Relaxed structures: ZnGa2GeN4

Biaxial strain was applied to ZnGa2GeN4 in the (001) plane. Positive strain is tensile. Indices refer to the conventional cell of the ordered crystal (I-42m). The atoms and the rest of the lattice relaxed, so that the only stress is the imposed one.

ZnGa2GeN4 (I-42m), relaxed in r2SCAN (VASP):
{"group": "I-42m", "cell": {"a": 4.531, "c": 8.88}, "sites": [["Ga", "4d", 0, 0.5, 0.25], ["Ge", "2b", 0, 0, 0.5], ["N", "8i", 0.234, 0.234, 0.6252], ["Zn", "2a", 0, 0, 0]]}

ZnGa2GeN4 (I-42m), +1.5% biaxial strain in the (001) plane, relaxed in r2SCAN (VASP):
{"group": "I-42m", "cell": {"a": 4.599, "c": 8.73}, "sites": [["Ga", "4d", 0, 0.5, 0.25], ["Ge", "2b", 0, 0, 0.5], ["N", "8i", 0.2335, 0.2335, 0.6253], ["Zn", "2a", 0, 0, 0]]}

ZnGa2GeN4 (I-42m), +1.5% biaxial strain in the (001) plane, relaxed in PBEsol (VASP):
{"group": "I-42m", "cell": {"a": 4.587, "c": 8.725}, "sites": [["Ga", "4d", 0, 0.5, 0.25], ["Ge", "2b", 0, 0, 0.5], ["N", "8i", 0.2344, 0.2344, 0.6253], ["Zn", "2a", 0, 0, 0]]}

ZnGa2GeN4 (I-42m), +3% biaxial strain in the (001) plane, relaxed in r2SCAN (VASP):
{"group": "I-42m", "cell": {"a": 4.667, "c": 8.574}, "sites": [["Ga", "4d", 0, 0.5, 0.25], ["Ge", "2b", 0, 0, 0.5], ["N", "8i", 0.233, 0.233, 0.6254], ["Zn", "2a", 0, 0, 0]]}

ZnGa2GeN4 (I-42m), +3% biaxial strain in the (001) plane, relaxed in PBEsol (VASP):
{"group": "I-42m", "cell": {"a": 4.655, "c": 8.569}, "sites": [["Ga", "4d", 0, 0.5, 0.25], ["Ge", "2b", 0, 0, 0.5], ["N", "8i", 0.2339, 0.2339, 0.6254], ["Zn", "2a", 0, 0, 0]]}

ZnGa2GeN4 (I-42m), +4.5% biaxial strain in the (001) plane, relaxed in r2SCAN (VASP):
{"group": "I-42m", "cell": {"a": 4.735, "c": 8.409}, "sites": [["Ga", "4d", 0, 0.5, 0.25], ["Ge", "2b", 0, 0, 0.5], ["N", "8i", 0.2325, 0.2325, 0.6256], ["Zn", "2a", 0, 0, 0]]}

ZnGa2GeN4 (I-42m), +4.5% biaxial strain in the (001) plane, relaxed in PBEsol (VASP):
{"group": "I-42m", "cell": {"a": 4.723, "c": 8.406}, "sites": [["Ga", "4d", 0, 0.5, 0.25], ["Ge", "2b", 0, 0, 0.5], ["N", "8i", 0.2334, 0.2334, 0.6256], ["Zn", "2a", 0, 0, 0]]}

ZnGa2GeN4 (I-42m), +4.5% biaxial strain in the (001) plane, other dimensions held, relaxed in r2SCAN (VASP):
{"group": "I-42m", "cell": {"a": 4.735, "c": 8.881}, "sites": [["Ga", "4d", 0, 0.5, 0.25], ["Ge", "2b", 0, 0, 0.5], ["N", "8i", 0.2318, 0.2318, 0.6255], ["Zn", "2a", 0, 0, 0]]}

ZnGa2GeN4 (I-42m), +4.5% biaxial strain in the (001) plane, other dimensions held, relaxed in PBEsol (VASP):
{"group": "I-42m", "cell": {"a": 4.723, "c": 8.876}, "sites": [["Ga", "4d", 0, 0.5, 0.25], ["Ge", "2b", 0, 0, 0.5], ["N", "8i", 0.2327, 0.2327, 0.6254], ["Zn", "2a", 0, 0, 0]]}
